Relaxed structures: Mo3N2

Films of Mo3N2 with (10-11) faces were cut to different thicknesses. Each has the bulk's composition, and bare surfaces. The in-plane lattice was held at the bulk's, and all atoms relaxed.

Mo3N2 (R-3m), relaxed in r2SCAN+rVV10:
{"group": "R-3m", "cell": {"a": 2.845, "c": 23.838}, "sites": [["Mo", "3a", 0, 0, 0], ["Mo", "6c", 0, 0, 0.1178], ["N", "6c", 0, 0, 0.2724]]}

The (10-11) surface of Mo3N2 (R-3m), 4.9 Å film, relaxed in r2SCAN:
10
Lattice="8.1257 0.001 0 -0.5007 2.8072 0 0 0 16.7729" pbc="T T F"
N 1.227 0.219 6.705
Mo 4.782 0.853 6.979
Mo 7.721 1.377 7.314
Mo 2.268 1.853 7.453
N 5.942 2.508 7.582
N 0.681 1.57 9.191
Mo 4.356 2.225 9.32
Mo 7.028 2.702 9.459
Mo 2.342 0.418 9.794
N 5.897 1.052 10.068

The (10-11) surface of Mo3N2 (R-3m), 4.9 Å film, relaxed in PBEsol:
10
Lattice="8.0688 -0.0015 0 -0.498 2.7922 0 0 0 16.7729" pbc="T T F"
N 1.221 0.218 6.71
Mo 4.767 0.85 6.977
Mo 7.66 1.366 7.304
Mo 2.254 1.843 7.458
N 5.887 2.49 7.62
N 0.689 1.563 9.153
Mo 4.322 2.211 9.315
Mo 6.985 2.686 9.468
Mo 2.307 0.411 9.796
N 5.853 1.044 10.063

The (10-11) surface of Mo3N2 (R-3m), 4.9 Å film, relaxed in r2SCAN+rVV10:
10
Lattice="8.1146 0.0023 0 -0.4995 2.8008 0 0 0 16.7729" pbc="T T F"
N 1.227 0.219 6.705
Mo 4.776 0.852 6.974
Mo 7.709 1.375 7.314
Mo 2.266 1.849 7.456
N 5.931 2.503 7.588
N 0.684 1.567 9.185
Mo 4.349 2.221 9.317
Mo 7.02 2.697 9.459
Mo 2.338 0.417 9.799
N 5.888 1.05 10.068

The (10-11) surface of Mo3N2 (R-3m), 7.3 Å film, relaxed in r2SCAN:
15
Lattice="8.1257 0.001 0 -0.5007 2.8072 0 0 0 19.2154" pbc="T T F"
N 1.189 0.212 6.66
Mo 4.798 0.856 6.949
Mo 7.708 1.375 7.305
Mo 2.244 1.848 7.411
N 5.886 2.498 7.68
N 0.77 1.586 9.007
Mo 4.36 2.226 9.279
Mo 7.124 2.719 9.608
Mo 2.263 0.404 9.936
N 5.853 1.044 10.208
N 0.737 0.131 11.535
Mo 4.379 0.781 11.804
Mo 7.04 1.256 11.91
Mo 1.825 1.774 12.266
N 5.434 2.417 12.555

The (10-11) surface of Mo3N2 (R-3m), 7.3 Å film, relaxed in PBEsol:
15
Lattice="8.0688 -0.0015 0 -0.498 2.7922 0 0 0 19.2154" pbc="T T F"
N 1.178 0.21 6.671
Mo 4.779 0.852 6.971
Mo 7.634 1.362 7.292
Mo 2.222 1.837 7.417
N 5.829 2.48 7.733
N 0.759 1.576 8.993
Mo 4.332 2.213 9.298
Mo 7.073 2.702 9.608
Mo 2.244 0.4 9.917
N 5.817 1.037 10.222
N 0.747 0.133 11.483
Mo 4.354 0.777 11.798
Mo 7.01 1.25 11.924
Mo 1.796 1.761 12.245
N 5.398 2.403 12.545

The (10-11) surface of Mo3N2 (R-3m), 7.3 Å film, relaxed in r2SCAN+rVV10:
15
Lattice="8.1146 0.0023 0 -0.4995 2.8008 0 0 0 19.2154" pbc="T T F"
N 1.189 0.212 6.662
Mo 4.794 0.855 6.95
Mo 7.696 1.373 7.306
Mo 2.244 1.845 7.414
N 5.877 2.493 7.692
N 0.77 1.582 9.007
Mo 4.353 2.221 9.282
Mo 7.115 2.714 9.608
Mo 2.261 0.403 9.934
N 5.844 1.042 10.209
N 0.737 0.132 11.524
Mo 4.371 0.78 11.801
Mo 7.033 1.254 11.91
Mo 1.821 1.77 12.266
N 5.425 2.413 12.553

The (10-11) surface of Mo3N2 (R-3m), 9.8 Å film, relaxed in r2SCAN:
20
Lattice="8.1257 0.001 0 -0.5007 2.8072 0 0 0 21.6578" pbc="T T F"
N 1.205 0.215 6.671
Mo 4.804 0.857 6.941
Mo 7.721 1.377 7.316
Mo 2.266 1.852 7.413
N 5.902 2.501 7.695
N 0.765 1.585 9.001
Mo 4.389 2.231 9.265
Mo 7.132 2.72 9.533
Mo 2.275 0.406 9.903
N 5.884 1.049 10.253
N 0.739 0.132 11.405
Mo 4.348 0.776 11.755
Mo 7.115 1.269 12.125
Mo 1.733 1.757 12.393
N 5.357 2.404 12.656
N 0.22 1.487 13.963
Mo 3.856 2.136 14.245
Mo 6.527 2.612 14.342
Mo 1.819 0.324 14.716
N 5.418 0.966 14.987

The (10-11) surface of Mo3N2 (R-3m), 9.8 Å film, relaxed in PBEsol:
20
Lattice="8.0688 -0.0015 0 -0.498 2.7922 0 0 0 21.6578" pbc="T T F"
N 1.195 0.213 6.693
Mo 4.792 0.855 6.952
Mo 7.653 1.365 7.315
Mo 2.251 1.842 7.423
N 5.849 2.484 7.75
N 0.755 1.575 9.002
Mo 4.352 2.217 9.284
Mo 7.079 2.703 9.56
Mo 2.254 0.402 9.901
N 5.829 1.04 10.261
N 0.747 0.133 11.397
Mo 4.322 0.771 11.756
Mo 7.068 1.261 12.098
Mo 1.726 1.748 12.374
N 5.323 2.39 12.656
N 0.229 1.481 13.908
Mo 3.827 2.123 14.234
Mo 6.494 2.599 14.342
Mo 1.784 0.318 14.706
N 5.381 0.96 14.964

The (10-11) surface of Mo3N2 (R-3m), 9.8 Å film, relaxed in r2SCAN+rVV10:
20
Lattice="8.1146 0.0023 0 -0.4995 2.8008 0 0 0 21.6578" pbc="T T F"
N 1.205 0.215 6.675
Mo 4.801 0.856 6.941
Mo 7.708 1.375 7.319
Mo 2.265 1.849 7.417
N 5.893 2.496 7.708
N 0.765 1.581 9.004
Mo 4.382 2.226 9.268
Mo 7.123 2.715 9.538
Mo 2.273 0.405 9.905
N 5.875 1.048 10.255
N 0.739 0.132 11.403
Mo 4.341 0.774 11.753
Mo 7.105 1.267 12.12
Mo 1.733 1.754 12.389
N 5.349 2.399 12.654
N 0.221 1.484 13.95
Mo 3.849 2.131 14.241
Mo 6.521 2.608 14.339
Mo 1.813 0.323 14.717
N 5.409 0.965 14.983
